Relaxed structures: InGaS3

In InGaS3, every S atom was replaced by O, Se or Te. Each began in the structure of InGaS3, and the atoms and the lattice relaxed within its symmetry.

InGaS3 (R32), relaxed in r2SCAN (our DFT code):
{"group": "R32", "cell": {"a": 6.389, "c": 17.154}, "sites": [["Ga", "6c", 0, 0, 0.1036], ["In", "6c", 0, 0, 0.3958], ["S", "9d", 0, 0.2851, 0], ["S", "9e", 0, 0.6816, 0.5]]}

InGaS3 (R32), relaxed in r2SCAN+D3(BJ)-ATM (our DFT code):
{"group": "R32", "cell": {"a": 6.368, "c": 17.085}, "sites": [["Ga", "6c", 0, 0, 0.1037], ["In", "6c", 0, 0, 0.3957], ["S", "9d", 0, 0.2851, 0], ["S", "9e", 0, 0.6813, 0.5]]}

InGaS3 (R32), relaxed in LDA (CP2K):
{"group": "R32", "cell": {"a": 6.331, "c": 16.899}, "sites": [["Ga", "6c", 0, 0, 0.1051], ["In", "6c", 0, 0, 0.3945], ["S", "9d", 0, 0.2822, 0], ["S", "9e", 0, 0.6838, 0.5]]}

InGaO3 (R32), relaxed in r2SCAN+D3(BJ)-ATM (our DFT code):
{"group": "R32", "cell": {"a": 5.26, "c": 13.877}, "sites": [["Ga", "6c", 0, 0, 0.105], ["In", "6c", 0, 0, 0.3923], ["O", "9d", 0, 0.2782, 0], ["O", "9e", 0, 0.6755, 0.5]]}

InGaSe3 (R32), relaxed in r2SCAN (our DFT code):
{"group": "R32", "cell": {"a": 6.733, "c": 18.096}, "sites": [["Ga", "6c", 0, 0, 0.1036], ["In", "6c", 0, 0, 0.3961], ["Se", "9d", 0, 0.286, 0], ["Se", "9e", 0, 0.6839, 0.5]]}

InGaSe3 (R32), relaxed in r2SCAN+D3(BJ)-ATM (our DFT code):
{"group": "R32", "cell": {"a": 6.707, "c": 18.011}, "sites": [["Ga", "6c", 0, 0, 0.1036], ["In", "6c", 0, 0, 0.3961], ["Se", "9d", 0, 0.2861, 0], ["Se", "9e", 0, 0.6836, 0.5]]}

InGaSe3 (R32), relaxed in LDA (CP2K):
{"group": "R32", "cell": {"a": 6.673, "c": 17.857}, "sites": [["Ga", "6c", 0, 0, 0.1046], ["In", "6c", 0, 0, 0.3952], ["Se", "9d", 0, 0.2831, 0], ["Se", "9e", 0, 0.6862, 0.5]]}

InGaTe3 (R32), unstable to distortion according to a learned potential, relaxed in r2SCAN (our DFT code):
{"group": "R32", "cell": {"a": 7.303, "c": 19.716}, "sites": [["Ga", "6c", 0, 0, 0.1027], ["In", "6c", 0, 0, 0.3974], ["Te", "9d", 0, 0.2881, 0], ["Te", "9e", 0, 0.6853, 0.5]]}

InGaTe3 (R32), unstable to distortion according to a learned potential, relaxed in r2SCAN+D3(BJ)-ATM (our DFT code):
{"group": "R32", "cell": {"a": 7.269, "c": 19.601}, "sites": [["Ga", "6c", 0, 0, 0.1027], ["In", "6c", 0, 0, 0.3975], ["Te", "9d", 0, 0.2883, 0], ["Te", "9e", 0, 0.6848, 0.5]]}

InGaSe3 (R32), held on the lattice of InGaS3, relaxed in r2SCAN (our DFT code):
{"group": "R32", "cell": {"a": 6.389, "c": 17.156}, "sites": [["Ga", "6c", 0, 0, 0.1036], ["In", "6c", 0, 0, 0.3966], ["Se", "9d", 0, 0.2869, 0], ["Se", "9e", 0, 0.6798, 0.5]]}

InGaSe3 (R32), held on the lattice of InGaS3, relaxed in r2SCAN+D3(BJ)-ATM (our DFT code):
{"group": "R32", "cell": {"a": 6.368, "c": 17.085}, "sites": [["Ga", "6c", 0, 0, 0.1036], ["In", "6c", 0, 0, 0.3967], ["Se", "9d", 0, 0.287, 0], ["Se", "9e", 0, 0.6796, 0.5]]}
